Relaxed structures: Sc2In3AlN6

One point defect at a time was put into Sc2In3AlN6: Sc vacancy (site 2 of 2); Sc-on-In antisite (site 3 of 3). The perfect cell has 48 atoms. Its lattice was held, and the atoms relaxed.

Sc2In3AlN6 (Pmm2), relaxed in r2SCAN:
{"group": "Pmm2", "cell": {"a": 3.178, "b": 4.552, "c": 9.576}, "sites": [["Al", "1d", 0.5, 0.5, 0.1703], ["In", "1a", 0, 0, 0.0068], ["In", "1d", 0.5, 0.5, 0.4933], ["In", "1d", 0.5, 0.5, 0.8371], ["N", "1b", 0, 0.5, 0.0211], ["N", "1b", 0, 0.5, 0.3119], ["N", "1b", 0, 0.5, 0.6656], ["N", "1c", 0.5, 0, 0.1735], ["N", "1c", 0.5, 0, 0.4984], ["N", "1c", 0.5, 0, 0.8308], ["Sc", "1a", 0, 0, 0.3263], ["Sc", "1a", 0, 0, 0.6648]]}

A neutral Sc vacancy (site 2 of 2) in Sc2In3AlN6 (Pmm2), 48-atom cell, spin-polarized, relaxed in r2SCAN:
{"group": "Fmm2", "cell": {"a": 9.103, "b": 12.712, "c": 19.153}, "sites": [["Al", "16e", 0.2372, 0.1228, 0.414], ["In", "4a", 0, 0, 0.4932], ["In", "4a", 0, 0, 0.995], ["In", "8c", 0, 0.2461, 0.9973], ["In", "16e", 0.2436, 0.1231, 0.2558], ["In", "16e", 0.2499, 0.1242, 0.5821], ["N", "8b", 0.25, 0.25, 0.166], ["N", "8b", 0.25, 0.25, 0.3436], ["N", "8b", 0.25, 0.25, 0.4888], ["N", "8c", 0, 0.1232, 0.5838], ["N", "8c", 0, 0.1234, 0.7506], ["N", "8c", 0, 0.1242, 0.0829], ["N", "8c", 0, 0.1252, 0.9127], ["N", "8c", 0, 0.1303, 0.4165], ["N", "8c", 0, 0.1347, 0.2454], ["N", "8d", 0.2409, 0, 0.8465], ["N", "8d", 0.2481, 0, 0.4901], ["N", "8d", 0.2486, 0, 0.1685], ["Sc", "4a", 0, 0, 0.1736], ["Sc", "4a", 0, 0, 0.6691], ["Sc", "4a", 0, 0, 0.8369], ["Sc", "8c", 0, 0.2479, 0.6668], ["Sc", "8c", 0, 0.2483, 0.3346]]}

A neutral Sc vacancy (site 2 of 2) in Sc2In3AlN6 (Pmm2), 48-atom cell, spin-polarized, relaxed in PBEsol (doubtful):
{"group": "Fmm2", "cell": {"a": 9.078, "b": 12.681, "c": 19.088}, "sites": [["Al", "16e", 0.2351, 0.1225, 0.4138], ["In", "4a", 0, 0, 0.4926], ["In", "4a", 0, 0, 0.9946], ["In", "8c", 0, 0.2464, 0.9968], ["In", "16e", 0.2436, 0.1228, 0.2561], ["In", "16e", 0.25, 0.1244, 0.582], ["N", "8b", 0.25, 0.25, 0.1665], ["N", "8b", 0.25, 0.25, 0.3442], ["N", "8b", 0.25, 0.25, 0.4893], ["N", "8c", 0, 0.1227, 0.5847], ["N", "8c", 0, 0.1236, 0.7504], ["N", "8c", 0, 0.1239, 0.0835], ["N", "8c", 0, 0.1248, 0.912], ["N", "8c", 0, 0.1306, 0.4162], ["N", "8c", 0, 0.1351, 0.2452], ["N", "8d", 0.2403, 0, 0.8463], ["N", "8d", 0.2483, 0, 0.4901], ["N", "8d", 0.2484, 0, 0.1685], ["Sc", "4a", 0, 0, 0.1736], ["Sc", "4a", 0, 0, 0.6687], ["Sc", "4a", 0, 0, 0.8364], ["Sc", "8c", 0, 0.2476, 0.6666], ["Sc", "8c", 0, 0.2482, 0.3348]]}

A neutral Sc-on-In antisite (site 3 of 3) in Sc2In3AlN6 (Pmm2), 48-atom cell, relaxed in r2SCAN:
{"group": "Fmm2", "cell": {"a": 9.103, "b": 12.712, "c": 19.153}, "sites": [["Al", "4a", 0, 0, 0.2888], ["Al", "4a", 0, 0, 0.7899], ["Al", "8c", 0, 0.2483, 0.2897], ["In", "4a", 0, 0, 0.456], ["In", "4a", 0, 0, 0.6282], ["In", "4a", 0, 0, 0.9569], ["In", "8c", 0, 0.2485, 0.1286], ["In", "8c", 0, 0.249, 0.9572], ["In", "16e", 0.2498, 0.125, 0.8716], ["N", "8b", 0.25, 0.25, 0.1257], ["N", "8b", 0.25, 0.25, 0.2881], ["N", "8b", 0.25, 0.25, 0.4599], ["N", "8c", 0, 0.1226, 0.044], ["N", "8c", 0, 0.1231, 0.2176], ["N", "8c", 0, 0.1243, 0.3636], ["N", "8c", 0, 0.1249, 0.5424], ["N", "8c", 0, 0.1251, 0.7185], ["N", "8c", 0, 0.1259, 0.865], ["N", "8d", 0.243, 0, 0.1258], ["N", "8d", 0.2464, 0, 0.7883], ["N", "8d", 0.2499, 0, 0.9595], ["Sc", "4a", 0, 0, 0.1273], ["Sc", "16e", 0.2495, 0.125, 0.7117], ["Sc", "16e", 0.2499, 0.1249, 0.0429]]}

A neutral Sc-on-In antisite (site 3 of 3) in Sc2In3AlN6 (Pmm2), 48-atom cell, relaxed in PBEsol:
{"group": "Fmm2", "cell": {"a": 9.078, "b": 12.681, "c": 19.088}, "sites": [["Al", "4a", 0, 0, 0.2885], ["Al", "4a", 0, 0, 0.7898], ["Al", "8c", 0, 0.2483, 0.2895], ["In", "4a", 0, 0, 0.4561], ["In", "4a", 0, 0, 0.6284], ["In", "4a", 0, 0, 0.957], ["In", "8c", 0, 0.2483, 0.1288], ["In", "8c", 0, 0.2488, 0.9575], ["In", "16e", 0.2499, 0.125, 0.8716], ["N", "8b", 0.25, 0.25, 0.1257], ["N", "8b", 0.25, 0.25, 0.2875], ["N", "8b", 0.25, 0.25, 0.4603], ["N", "8c", 0, 0.1223, 0.0443], ["N", "8c", 0, 0.1229, 0.2174], ["N", "8c", 0, 0.1243, 0.3636], ["N", "8c", 0, 0.1249, 0.5426], ["N", "8c", 0, 0.125, 0.7186], ["N", "8c", 0, 0.126, 0.8649], ["N", "8d", 0.2419, 0, 0.1258], ["N", "8d", 0.2466, 0, 0.7878], ["N", "8d", 0.2498, 0, 0.96], ["Sc", "4a", 0, 0, 0.1273], ["Sc", "16e", 0.2496, 0.1249, 0.7115], ["Sc", "16e", 0.2499, 0.1249, 0.043]]}
